Relaxed structures: In4GaSb5

In In4GaSb5, every Ga atom was replaced by B, Al or Au. Each began in the structure of In4GaSb5, and the atoms and the lattice relaxed within its symmetry.

In4AuSb5 (R3m), held on the lattice of In4GaSb5, relaxed in PBE (VASP):
{"group": "R3m", "cell": {"a": 4.636, "c": 56.779}, "sites": [["Au", "3a", 0, 0, 0.0017], ["In", "3a", 0, 0, 0.2006], ["In", "3a", 0, 0, 0.397], ["In", "3a", 0, 0, 0.6024], ["In", "3a", 0, 0, 0.7988], ["Sb", "3a", 0, 0, 0.1499], ["Sb", "3a", 0, 0, 0.3461], ["Sb", "3a", 0, 0, 0.5516], ["Sb", "3a", 0, 0, 0.7482], ["Sb", "3a", 0, 0, 0.9536]]}
